Relaxed structures: Zn2SnGeO6

In Zn2SnGeO6, every Zn atom was replaced by Mg, Cu or Cd. Each began in the structure of Zn2SnGeO6, and the atoms and the lattice relaxed within its symmetry.

Cd2SnGeO6 (R3), held on the lattice of Zn2SnGeO6, relaxed in PBE (doubtful: the result may have an error that comes from the set-up or the analysis):
{"group": "R3", "cell": {"a": 5.221, "c": 14.11}, "sites": [["Cd", "3a", 0, 0, 0.3686], ["Cd", "3a", 0, 0, 0.6259], ["Ge", "3a", 0, 0, 0.8441], ["O", "9b", 0.0043, 0.611, 0.5791], ["O", "9b", 0.0248, 0.2953, 0.757], ["Sn", "3a", 0, 0, 0.1532]]}
